Relaxed structures: InGa3TeSe3

One point defect at a time was put into strained InGa3TeSe3: Ga vacancy (next to 1 Ga and 3 Se); Ga-on-In antisite; Te-on-In antisite. The perfect cell has 32 atoms. Its lattice was held, and the atoms relaxed.

InGa3TeSe3 (P3m1), under -0.75% of biaxial strain in the (0001) plane (on the ordered crystal's own axes), relaxed in PBE+D3(BJ):
{"group": "P3m1", "cell": {"a": 3.883, "c": 16.402}, "sites": [["Ga", "1b", "1/3", "2/3", 0.6618], ["Ga", "1c", "2/3", "1/3", 0.1841], ["Ga", "1c", "2/3", "1/3", 0.3324], ["In", "1b", "1/3", "2/3", 0.8214], ["Se", "1b", "1/3", "2/3", 0.4012], ["Se", "1c", "2/3", "1/3", 0.593], ["Se", "1c", "2/3", "1/3", 0.905], ["Te", "1b", "1/3", "2/3", 0.1011]]}

A neutral Ga vacancy (next to 1 Ga and 3 Se) in InGa3TeSe3 (P3m1), under -0.75% of biaxial strain in the (0001) plane (on the ordered crystal's own axes), 32-atom cell, spin-polarized, relaxed in PBE+D3(BJ):
31
Lattice="3.8835 6.7264 0 -7.767 0 0 0 0 16.4019" pbc="T T T"
Se -0.014 2.233 1.608
Se -3.868 2.252 1.674
Se -1.95 5.599 1.662
Se 1.959 5.611 1.674
In -5.837 1.129 3.004
In -1.928 1.127 3.04
In 0.002 4.467 3.004
In -3.875 4.487 3.058
Ga -5.852 1.113 5.631
Ga -0.019 4.463 5.631
Ga -1.953 1.113 5.658
Ga -3.895 4.476 5.674
Se -3.911 2.221 6.775
Se -0.012 2.233 6.785
Se -1.941 5.604 6.783
Se 1.911 5.59 6.775
Se -2.223 0.957 9.829
Se -3.998 4.416 9.842
Se -6.111 1.058 10.062
Se -0.195 4.266 10.062
Ga -4.08 2.201 11.022
Ga 1.81 5.453 11.022
Ga -0.392 2.014 11.131
Ga -2.117 5.502 11.104
Ga -3.691 2.292 13.422
Ga 2.083 5.745 13.422
Ga -1.885 5.636 13.515
Te -1.062 1.627 13.727
Te -5.431 1.092 14.939
Te -3.824 4.517 14.861
Te 0.173 4.837 14.939

A neutral Ga-on-In antisite in InGa3TeSe3 (P3m1), under -0.75% of biaxial strain in the (0001) plane (on the ordered crystal's own axes), 32-atom cell, relaxed in PBE+D3(BJ):
{"group": "P3m1", "cell": {"a": 7.767, "c": 16.402}, "sites": [["Ga", "1a", 0, 0, 0.1761], ["Ga", "1a", 0, 0, 0.3277], ["Ga", "1c", "2/3", "1/3", 0.6681], ["Ga", "1c", "2/3", "1/3", 0.8168], ["Ga", "3d", 0.1666, 0.3332, 0.6677], ["Ga", "3d", 0.1666, 0.3332, 0.8162], ["Ga", "3d", 0.5013, 0.0026, 0.3383], ["In", "3d", 0.5028, 0.0056, 0.1793], ["Se", "1a", 0, 0, 0.5989], ["Se", "1c", "2/3", "1/3", 0.092], ["Se", "1c", "2/3", "1/3", 0.4088], ["Se", "3d", 0.1595, 0.319, 0.1012], ["Se", "3d", 0.1639, 0.3278, 0.4028], ["Se", "3d", 0.5, 0, 0.5991], ["Te", "1a", 0, 0, 0.8992], ["Te", "3d", 0.0008, 0.5004, 0.8995]]}
